Relaxed structures: V3Au

In V3Au, one Au atom in 8 was replaced by Ag or Pt. All runs used one cell of 32 atoms, in which the atoms and the lattice relaxed.

Pt substituting for Au in V3Au (Pm-3n), 1 in 8, spin-polarized, relaxed in PBEsol (Quantum ESPRESSO):
{"group": "Im-3", "cell": {"a": 9.599}, "sites": [["Au", "6b", 0, 0, 0.5], ["Au", "8c", 0.25, 0.25, 0.25], ["Pt", "2a", 0, 0, 0], ["V", "24g", 0, 0.123, 0.2477], ["V", "24g", 0, 0.3748, 0.2495]]}
